Relaxed structures: GeSb2S2Te2

Sheets with different numbers of (0001) layers were taken from layered GeSb2S2Te2, stacked as in the bulk. Each sheet stands free in vacuum, and its atoms and in-plane lattice relaxed.

GeSb2S2Te2 (R3m), relaxed in rVV10:
{"group": "R3m", "cell": {"a": 4.134, "c": 40.23}, "sites": [["Ge", "3a", 0, 0, 0.559], ["S", "3a", 0, 0, 0.1369], ["S", "3a", 0, 0, 0.8665], ["Sb", "3a", 0, 0, 0.4375], ["Sb", "3a", 0, 0, 0.9979], ["Te", "3a", 0, 0, 0.2851], ["Te", "3a", 0, 0, 0.7171]]}

A sheet of GeSb2S2Te2 (R3m), 1 layer, relaxed in rVV10:
7
Lattice="4.111 0 0 -2.0555 3.5602 0 0 0 23.8812" pbc="T T F"
S 0 0 6.464
Sb 0 2.373 7.801
Te 2.055 1.187 9.944
Sb 0 0 12.097
Te 0 2.373 13.949
Ge 2.055 1.187 16.39
S 0 0 17.418

A sheet of GeSb2S2Te2 (R3m), 2 layers, relaxed in rVV10:
14
Lattice="4.1219 0 0 -2.061 3.5697 0 0 0 37.2914" pbc="T T F"
S 0 0 6.473
Sb 0 2.38 7.801
Te 2.061 1.19 9.942
Sb 0 0 12.085
Te 0 2.38 13.936
Ge 2.061 1.19 16.326
S 0 0 17.359
S 0 2.38 19.914
Sb 2.061 1.19 21.252
Te 0 0 23.381
Sb 0 2.38 25.53
Te 2.061 1.19 27.375
Ge 0 0 29.804
S 0 2.38 30.823
